Crystal record: Ca2AgGe (Amm2)

The starting structure is that of CaAg (Cmcm), with 1/2 of the Ag replaced by Ge in one ordered arrangement.

PBEsol: plane-wave DFT (VASP), gave the structure
PET-OMAD-S: machine-learned potential, relaxed for itself

Computing times, on virtual CPUs of a shared server
Method | k-points | One run
PBEsol (VASP) | 9×11×11 | 2.6 min on 2 CPUs
PET-OMAD-S | n/a | under 1 s on 1 CPU
One run is the wall time to compute the 4-atom cell from scratch, at fixed geometry with those k-points, plus any analysis of its bands, orbitals and charges, which differs between methods.

The density of states is a broadened average over interpolated bands, and can be 20% or more from the value at the Fermi level itself. The Fermi velocity is from interpolated bands, which at times puts it 10 to 20% too low.

The crystal is orthorhombic (Amm2). Its primitive cell in fractional coordinates:
a, b, c = 4.569, 5.927, 5.927 Å; α, β, γ = 38.16°, 90°, 90°
Ca 0 0.8579 0.8579
Ca 0.5 0.1464 0.1464
Ge 0.5 0.4284 0.4284
Ag 0 0.5672 0.5672

Property | PBEsol | PET-OMAD-S
Formation energy (eV/atom) | −0.453 | −0.453
Volume per atom (Å³) | 24.80 | 24.85
Bulk modulus (GPa) | n/a | 39
Density of states at E_F (states/eV per atom) | 0.60 | n/a
Mean Fermi velocity (10⁵ m/s) | 3.8 | n/a

It has no band gap in PBEsol.

At 0 K, PET-OMAD-S finds no imaginary vibration in a supercell of 32 atoms.